Crystal record: Ni5Te8 (C2/m)

Ni5Te8 was built from Ni5Se8 (C2/m; itself made from V5Te8 by substitution) by replacing Se by Te.

PBE: plane-wave DFT (VASP), gave the structure
PET-OMat-S: machine-learned potential, relaxed for itself

Computing times, on virtual CPUs of a shared server
Method | k-points | One run
PBE (VASP) | 6×6×5 | 3.8 min on 6 CPUs
r2SCAN+rVV10 (VASP) | 6×6×5 | 7.5 min on 16 CPUs
PET-OMat-S | n/a | under 1 s on 1 CPU
One run is the wall time to compute the 13-atom cell from scratch, at fixed geometry with those k-points, plus any analysis of its bands, orbitals and charges, which differs between methods.

The density of states is a broadened average over interpolated bands, and can be 20% or more from the value at the Fermi level itself. The properties listed below are for a state with no moment on Ni.

Property | PBE | PET-OMat-S
Formation energy (eV/atom) | −0.219 | −0.222
Volume per atom (Å³) | 21.87 | 21.52
Bulk modulus (GPa) | n/a | 64
Density of states within 0.4 eV of E_F (states/eV per atom) | 0.61 | n/a

It has no band gap in PBE, and the states at the Fermi level are mainly Ni d and Te p. Local-orbital PBE in the program SIESTA disagrees on the formation energy, giving −0.087 eV/atom.

At 0 K, PET-OMat-S finds no imaginary vibration in a supercell of 52 atoms.

The crystal is monoclinic (C2/m). Its primitive cell in POSCAR format:
Ni5Te8
1.0
5.3482 -3.9033 -0.0469
5.3482 3.9033 -0.0469
-5.2976 0 6.8544
Ni Te
5 8
Direct
0.7427 0.2573 0.5
0.2573 0.7427 0.5
0.2535 0.2535 0.0046
0.7465 0.7465 0.9954
0 0 0
0.5403 0.5403 0.331
0.4597 0.4597 0.669
0.9576 0.4657 0.1697
0.0424 0.5343 0.8303
0.5343 0.0424 0.8303
0.4657 0.9576 0.1697
0.0388 0.0388 0.3369
0.9612 0.9612 0.6631